Relaxed structures: ThRu3Si2

In ThRu3Si2, every Th atom was replaced by La or Lu. Each began in the structure of ThRu3Si2, and the atoms and the lattice relaxed within its symmetry.

ThRu3Si2 (P6/mmm), unstable to distortion according to a learned potential, relaxed in PBEsol:
{"group": "P6/mmm", "cell": {"a": 5.571, "c": 3.592}, "sites": [["Ru", "3g", 0, 0.5, 0.5], ["Si", "2c", "1/3", "2/3", 0], ["Th", "1a", 0, 0, 0]]}

LaRu3Si2 (P6/mmm), held on the lattice of ThRu3Si2, relaxed in PBEsol:
{"group": "P6/mmm", "cell": {"a": 5.571, "c": 3.592}, "sites": [["La", "1a", 0, 0, 0], ["Ru", "3g", 0, 0.5, 0.5], ["Si", "2c", "1/3", "2/3", 0]]}
